Crystal record: BaBe2NiB2O6F2 (P-3)

BaBe2NiB2O6F2 was modelled from BaBe2ZnB2O6F2 (P-3) by replacing Zn by Ni.

How was it computed?
HSE06: hybrid DFT (VASP), gave the structure
r2SCAN: meta-GGA DFT (VASP), relaxed for itself

Computing times, on virtual CPUs of a shared Intel Xeon server
Method | k-points | One run
HSE06 (VASP) | 4×4×2 | 17 min on 16 CPUs
r2SCAN (VASP) | 7×7×4 | 4.7 min on 8 CPUs
MN15-L (VASP) | 7×7×4 | 24 min on 16 CPUs
DD-r2SCANH (VASP) | 4×4×2 | 8.7 min on 16 CPUs
One run is the wall time to compute the 14-atom cell from scratch, at fixed geometry with those k-points, plus any analysis of its bands, orbitals and charges, which differs between methods. One run of DD-r2SCANH (VASP) leaves out the run for its permittivity. Semilocal runs correct the energies, forces and stresses of HSE06 (VASP) for a coarse k-mesh, and a single run's time leaves them out.

The HSE06 k-mesh is coarse, which can put its gap about 0.05 eV off. The spins were started parallel, and another order may lie lower.

Where are the atoms?
The crystal is trigonal (P-3). Its primitive cell in POSCAR format:
BaBe2NiB2O6F2
1.0
4.5743 0 0
-2.2872 3.9615 0
0 0 7.7459
Be B O F Ni Ba
2 2 6 2 1 1
Direct
0.3333 0.6667 0.2807
0.6667 0.3333 0.7193
0.3333 0.6667 0.6669
0.6667 0.3333 0.3331
0.0266 0.3723 0.668
0.9734 0.6277 0.332
0.6277 0.6543 0.668
0.3723 0.3457 0.332
0.3457 0.9734 0.668
0.6543 0.0266 0.332
0.3333 0.6667 0.0706
0.6667 0.3333 0.9294
0 0 0.5
0 0 0

What is known of its stability?
At 0 K, the machine-learned potential PET-OMat-S finds no imaginary vibration in a supercell of 56 atoms.

What does the calculation predict?
Property | HSE06 | r2SCAN
Band gap (eV) | 5.90 | 3.38
Formation energy (eV/atom) | −2.870 | −2.915
Spin moment per atom (μB) | 0.14 | 0.14
Volume per atom (Å³) | 10.03 | 9.92

In HSE06 the conduction edge is mainly Ni d. In VASP, PBEsol gives a band gap of 1.70 eV (while in Quantum ESPRESSO it gives 1.54 eV). The hybrid DD-r2SCANH in the program VASP disagrees on the band gap, giving 8.53 eV. PBEsol in the program Quantum ESPRESSO disagrees on the band gap, giving 1.54 eV. The Bethe-Salpeter method HSE06+BSE in the program VASP has no result, as its attraction between an electron and a hole came out nearly as large as the gap, or larger.